Y3ScNi4Sb4 (P-43m)

Y3ScNi4Sb4 was derived from LuNiSb (F-43m) by replacing Lu by Er, then replacing 75% of the Er by Y in an ordered pattern, then replacing Er by Sc.

Method
We optimised the atoms and lattice with plane-wave PBEsol in VASP, keeping the symmetry. For comparison we relaxed it with the machine-learned potential MACE-MPA-0.

Computing times, on virtual CPUs of a shared server
Method | k-points | One run
PBEsol (VASP) | 5×5×5 | 73 s on 4 CPUs
SCAN (VASP) | 5×5×5 | 8 min on 2 CPUs
MACE-MPA-0 | n/a | under 1 s on 1 CPU
One run is the wall time to compute the 12-atom cell from scratch, at fixed geometry with those k-points, plus any analysis of its bands, orbitals and charges, which differs between methods.

The properties listed below are for a state with no moment on Ni.

Structure
The crystal is cubic (P-43m). Its primitive cell in fractional coordinates:
a, b, c = 6.218, 6.218, 6.218 Å; α, β, γ = 90°, 90°, 90°
Ni 0.7563 0.7563 0.7437
Ni 0.7563 0.2437 0.2563
Ni 0.2437 0.7563 0.2563
Ni 0.2437 0.2437 0.7437
Sb 0 0 0
Sb 0 0.5 0.5
Sb 0.5 0 0.5
Sb 0.5 0.5 0
Y 0.5 0.5 0.5
Y 0.5 0 0
Y 0 0.5 0
Sc 0 0 0.5

Properties
Property | Method and value
Band gap (eV) | PBEsol gives 0.27
Formation energy (eV/atom) | PBEsol gives −0.940, MACE-MPA-0 gives −0.889
Volume per atom (Å³) | PBEsol gives 20.03, MACE-MPA-0 gives 20.98
Bulk modulus (GPa) | MACE-MPA-0 gives 99

The PBEsol gap is so narrow that the bands may be crossed or inverted.

Stability
At 0 K, MACE-MPA-0 finds no imaginary vibration at the zone centre.